Relaxed structures: ZrO2

Biaxial strain was applied to ZrO2 in the (001) plane. Positive strain is tensile. The atoms and the rest of the lattice relaxed, so that the only stress is the imposed one.

ZrO2 (Pca21), relaxed in LAK (VASP):
{"group": "Pca2_1", "cell": {"a": 5.354, "b": 5.114, "c": 5.149}, "sites": [["O", "4a", 0.1381, 0.0607, 0.8888], ["O", "4a", 0.2209, 0.5315, 0.4867], ["Zr", "4a", 0.0281, 0.2645, 0.2375]]}

ZrO2 (Pca21), -2% biaxial strain in the (001) plane, relaxed in r2SCAN (VASP):
{"group": "Pca2_1", "cell": {"a": 5.18, "b": 4.974, "c": 5.169}, "sites": [["O", "4a", 0.1304, 0.0735, 0.8783], ["O", "4a", 0.2365, 0.5425, 0.4917], ["Zr", "4a", 0.0316, 0.2686, 0.243]]}

ZrO2 (Pca21), -1% biaxial strain in the (001) plane, relaxed in r2SCAN (VASP):
{"group": "Pca2_1", "cell": {"a": 5.232, "b": 5.025, "c": 5.134}, "sites": [["O", "4a", 0.1324, 0.0709, 0.8803], ["O", "4a", 0.2336, 0.5397, 0.4906], ["Zr", "4a", 0.0311, 0.2676, 0.2421]]}

ZrO2 (Pca21), +1% biaxial strain in the (001) plane, relaxed in r2SCAN (VASP):
{"group": "Pca2_1", "cell": {"a": 5.338, "b": 5.126, "c": 5.071}, "sites": [["O", "4a", 0.1355, 0.0655, 0.8845], ["O", "4a", 0.2256, 0.5335, 0.4888], ["Zr", "4a", 0.0301, 0.2655, 0.2397]]}

ZrO2 (Pca21), +2% biaxial strain in the (001) plane, relaxed in r2SCAN (VASP):
{"group": "Pca2_1", "cell": {"a": 5.391, "b": 5.177, "c": 5.045}, "sites": [["O", "4a", 0.137, 0.0622, 0.8871], ["O", "4a", 0.2196, 0.5296, 0.4882], ["Zr", "4a", 0.0296, 0.2641, 0.2377]]}

ZrO2 (Pca21), +2% biaxial strain in the (001) plane, relaxed in PBEsol (Quantum ESPRESSO):
{"group": "Pca2_1", "cell": {"a": 5.362, "b": 5.155, "c": 5.009}, "sites": [["O", "4a", 0.1353, 0.0652, 0.8845], ["O", "4a", 0.2235, 0.532, 0.4884], ["Zr", "4a", 0.0304, 0.2651, 0.24]]}

ZrO2 (Pca21), +2% biaxial strain in the (001) plane, relaxed in LAK (VASP):
{"group": "Pca2_1", "cell": {"a": 5.462, "b": 5.213, "c": 5.102}, "sites": [["O", "4a", 0.1425, 0.0516, 0.8957], ["O", "4a", 0.2059, 0.5218, 0.4858], ["Zr", "4a", 0.0273, 0.261, 0.2315]]}

ZrO2 (Pca21), +2% biaxial strain in the (001) plane, other dimensions held, relaxed in r2SCAN (VASP):
{"group": "Pca2_1", "cell": {"a": 5.391, "b": 5.177, "c": 5.1}, "sites": [["O", "4a", 0.1387, 0.0594, 0.8899], ["O", "4a", 0.217, 0.5277, 0.4873], ["Zr", "4a", 0.0297, 0.2636, 0.2358]]}

ZrO2 (Pca21), +2% biaxial strain in the (001) plane, other dimensions held, relaxed in PBEsol (Quantum ESPRESSO):
{"group": "Pca2_1", "cell": {"a": 5.362, "b": 5.155, "c": 5.071}, "sites": [["O", "4a", 0.1375, 0.0617, 0.8883], ["O", "4a", 0.2205, 0.5298, 0.487], ["Zr", "4a", 0.0303, 0.2644, 0.2377]]}
